Crystal record: NbPdGe (P63mc)

This crystal was built from HfPdGe (P63mc) by replacing Hf by Nb.

Method
We optimised the atoms and lattice with plane-wave r2SCAN in our DFT code, keeping the symmetry. For comparison we relaxed it with PBEsol (our DFT code).

Computing times, on virtual CPUs of a shared AMD EPYC server
Method | k-points | One run
r2SCAN (our DFT code) | 10×10×6 | 36 s on 1 CPU
PBEsol (our DFT code) | 10×10×6 | 29 s on 1 CPU
MVS (VASP) | 10×10×6 | not given
MS2 (GPAW) | 10×10×6 | not given
HSE06 (our DFT code) | 8×8×5 | 64 s on 4 CPUs
One run is the wall time to compute the 6-atom cell from scratch, at fixed geometry with those k-points, plus any analysis of its bands, orbitals and charges, which differs between methods.

The plasma energy is the unscreened one, from the bands' slopes on the Fermi surface, which was sampled on a fine grid of its own, and not on the k-mesh. It is not the plasmon's energy, which is shifted by transitions between bands. Among metals that have been measured, Drude fits to optical data mostly come within 10% of such values for simple and noble metals. They are up to about 40% lower for transition metals and their compounds, and lower still for strongly correlated ones. The mean over directions is a root mean square. The product ρλ of resistivity and mean free path follows from the Fermi surface alone, which was sampled on a fine grid of its own, and not on the k-mesh. It assumes one mean free path λ for all electrons, and gives neither ρ nor λ by itself. The smaller it is, the less resistivity a thin film's or wire's surfaces add. As a guide to real films it is rough: among metals that have been measured, fits to resistivity against thickness match it for some, and are larger for most, at times tenfold. The mean over directions is a harmonic one, and can be far from the value in any one direction: here the values in the basal plane and along c differ by a factor of up to 2.0.

Properties
Method | Formation energy (eV/atom) | Volume per atom (Å³) | Drude plasma energy (mean over directions), in eV | Resistivity times mean free path, ρλ (mean over directions), in 10⁻¹⁶ Ω m²
r2SCAN | −0.388 | 16.00 | 2.76 | 19.1
PBEsol | −0.439 | 15.64 | 2.77 | 17.7

It has no band gap in r2SCAN, and the states at the Fermi level are mainly Nb d. It has none in HSE06 either.

Stability
At 0 K, r2SCAN finds no imaginary vibration in a supercell of 192 atoms.

Structure
data_NbPdGe
_symmetry_space_group_name_H-M 'P63mc'
_symmetry_Int_Tables_number 186
_cell_length_a 4.327
_cell_length_b 4.327
_cell_length_c 5.92
_cell_angle_alpha 90
_cell_angle_beta 90
_cell_angle_gamma 120
loop_
_atom_site_label
_atom_site_fract_x
_atom_site_fract_y
_atom_site_fract_z
Ge1 0.6667 0.3333 0.2593
Pd1 0.3333 0.6667 0.2022
Nb1 0 0 0.4913